Relaxed structures: Mo6InAs

One point defect at a time was put into Mo6InAs: As-on-In antisite; O interstitial. The perfect cell has 32 atoms. Its lattice was held, and the atoms relaxed.

A neutral As-on-In antisite in Mo6InAs (Pm-3), 32-atom cell, relaxed in PBEsol:
{"group": "Im-3", "cell": {"a": 9.969}, "sites": [["As", "2a", 0, 0, 0], ["As", "8c", 0.25, 0.25, 0.25], ["In", "6b", 0, 0, 0.5], ["Mo", "24g", 0, 0.1263, 0.2447], ["Mo", "24g", 0, 0.3715, 0.2503]]}

A neutral O interstitial in Mo6InAs (Pm-3), 32-atom cell, relaxed in PBEsol:
{"group": "R3", "cell": {"a": 14.098, "c": 8.633}, "sites": [["As", "3a", 0, 0, 0.034], ["As", "9b", 0.004, 0.5028, 0.998], ["In", "3a", 0, 0, 0.4884], ["In", "9b", 0.1662, 0.8326, 0.8317], ["Mo", "9b", 0.0005, 0.3741, 0.2457], ["Mo", "9b", 0.0021, 0.8722, 0.2508], ["Mo", "9b", 0.0417, 0.8291, 0.5781], ["Mo", "9b", 0.0421, 0.2076, 0.0834], ["Mo", "9b", 0.0423, 0.7083, 0.085], ["Mo", "9b", 0.1435, 0.0078, 0.7412], ["Mo", "9b", 0.1646, 0.4561, 0.084], ["Mo", "9b", 0.1691, 0.7092, 0.5805], ["O", "3a", 0, 0, 0.7513]]}
